In3Ag2Co2Sb3 (P3m1)

This crystal was built from In3Cu2Co2Sb3 (P3m1; itself made from Pt2Si3 by substitution) by replacing Cu by Ag.

r2SCAN: meta-GGA DFT (our DFT code), gave the structure
HSEsol: hybrid DFT (our DFT code), relaxed for itself
PBEsol: plane-wave DFT (our DFT code), relaxed for itself
PET-OMat-S: machine-learned potential, relaxed for itself

Computing times, on virtual CPUs of a shared AMD EPYC server
Method | k-points | One run
r2SCAN (our DFT code) | 8×8×2 | 63 s on 1 CPU
PBEsol (our DFT code) | 8×8×2 | 43 s on 1 CPU
SCAN (VASP) | 8×8×2 | not given
HSEsol (our DFT code) | 8×8×2 | 79 s on 6 CPUs
PET-OMat-S | n/a | under 1 s on 1 CPU
PBEsol+DMFT (w2dynamics) | 10×10×2 | not given
One run is the wall time to compute the 10-atom cell from scratch, at fixed geometry with those k-points, plus any analysis of its bands, orbitals and charges, which differs between methods. DMFT's k-points and times are for primitive cells, which can have fewer atoms, and one run covers its bands and all the iterations of its loop.

The properties listed below are for a state with no moment on Co. HSEsol tends to make a metal's bands too wide and its moments too large, so a GGA is often nearer to measurement. HSEsol is HSE06's screened hybrid on PBEsol in place of PBE. The density of states is a broadened average over interpolated bands, and can be 20% or more from the value at the Fermi level itself.

The crystal is trigonal (P3m1). Its primitive cell in POSCAR format:
In3Ag2Co2Sb3
1.0
4.1996 0 0
-2.0998 3.637 0
0 0 13.9348
Co Ag In Sb
2 2 3 3
Direct
0.6667 0.3333 0.6503
0.3333 0.6667 0.1501
0.3333 0.6667 0.3506
0.6667 0.3333 0.8426
0.3333 0.6667 0.5748
0.6667 0.3333 0.4529
0.3333 0.6667 0.9482
0.6667 0.3333 0.0848
0 0 0.2333
0 0 0.7125

At 0 K, PBEsol finds no imaginary vibration at the zone centre. In r2SCAN it is unstable against its elements.

Formation energy (eV/atom): r2SCAN gives 0.051, PBEsol gives −0.004, PET-OMat-S gives 0.005
Volume per atom (Å³): r2SCAN gives 21.28, HSEsol gives 20.39, PBEsol gives 20.68, PET-OMat-S gives 21.97
Bulk modulus (GPa): r2SCAN gives 75, PBEsol gives 82, PET-OMat-S gives 65
Density of states at E_F (states/eV per atom): r2SCAN gives 0.50, HSEsol gives 0.35, PBEsol gives 0.54
Shear modulus (GPa): r2SCAN gives 24, PBEsol gives 26, PET-OMat-S gives 23
Debye temperature from elasticity (K): r2SCAN gives 207, PBEsol gives 214, PET-OMat-S gives 204

It has no band gap in r2SCAN. It has none in HSEsol either. Dynamical mean-field theory (PBEsol+DMFT in w2dynamics; U = 7.3 eV and J = 0.88 eV on Co d; a static U of 2 eV on Sb p) describes the paramagnet at 600 K. Such results depend on U and J, and some true Mott insulators stay metals. The paramagnet is a Fermi liquid. It has a mass enhancement of 1.2 and no large unscreened d moment.